Relaxed structures: Hf3AuZn2

A uniaxial stress strained Hf3AuZn2 along [0001]. Positive strain is tensile. Indices refer to the conventional cell of the ordered crystal (P-3m1). On the cubic axes of the simpler crystal in which Zn and Au aren't told apart, [0001] is of the type <111>. The atoms and the rest of the lattice relaxed, so that the only stress is the imposed one.

Hf3AuZn2 (P-3m1), +1% uniaxial strain along [0001], relaxed in PBEsol (Quantum ESPRESSO):
{"group": "P-3m1", "cell": {"a": 4.647, "c": 5.781}, "sites": [["Au", "1b", 0, 0, 0.5], ["Hf", "1a", 0, 0, 0], ["Hf", "2d", "1/3", "2/3", 0.6736], ["Zn", "2d", "1/3", "2/3", 0.1663]]}

Hf3AuZn2 (P-3m1), +2% uniaxial strain along [0001], relaxed in PBEsol (Quantum ESPRESSO):
{"group": "P-3m1", "cell": {"a": 4.629, "c": 5.838}, "sites": [["Au", "1b", 0, 0, 0.5], ["Hf", "1a", 0, 0, 0], ["Hf", "2d", "1/3", "2/3", 0.6732], ["Zn", "2d", "1/3", "2/3", 0.1652]]}

Hf3AuZn2 (P-3m1), +3% uniaxial strain along [0001], relaxed in PBEsol (Quantum ESPRESSO):
{"group": "P-3m1", "cell": {"a": 4.614, "c": 5.895}, "sites": [["Au", "1b", 0, 0, 0.5], ["Hf", "1a", 0, 0, 0], ["Hf", "2d", "1/3", "2/3", 0.6728], ["Zn", "2d", "1/3", "2/3", 0.164]]}

Hf3AuZn2 (P-3m1), +3% uniaxial strain along [0001], other dimensions held, relaxed in PBEsol (Quantum ESPRESSO):
{"group": "P-3m1", "cell": {"a": 4.663, "c": 5.895}, "sites": [["Au", "1b", 0, 0, 0.5], ["Hf", "1a", 0, 0, 0], ["Hf", "2d", "1/3", "2/3", 0.6722], ["Zn", "2d", "1/3", "2/3", 0.1642]]}
